Relaxed structures: OsSi

Films of OsSi with (001) faces were cut to different thicknesses. Each has the bulk's composition, and bare surfaces. The in-plane lattice was held at the bulk's, and all atoms relaxed.

The (001) surface of OsSi (P213), 12.0 Å film, relaxed in PBE (VASP):
20
Lattice="4.7925 0 0 0 4.7925 0 0 0 24.1623" pbc="T T F"
Si 0.753 1.446 6.671
Os 3.153 0.685 6.942
Os 4.167 3.068 7.921
Si 1.624 3.927 7.919
Si 4.036 0.863 9.074
Os 1.729 1.807 9.175
Os 0.649 4.167 10.289
Si 3.194 3.221 10.416
Si 0.789 1.573 11.377
Os 3.034 0.611 11.494
Os 4.155 3.007 12.668
Si 1.608 3.969 12.785
Si 3.995 0.825 13.746
Os 1.748 1.77 13.874
Os 0.667 4.203 14.987
Si 3.153 3.259 15.088
Os 3.022 0.672 16.241
Si 0.772 1.531 16.244
Os 4.036 3.082 17.221
Si 1.643 3.843 17.491
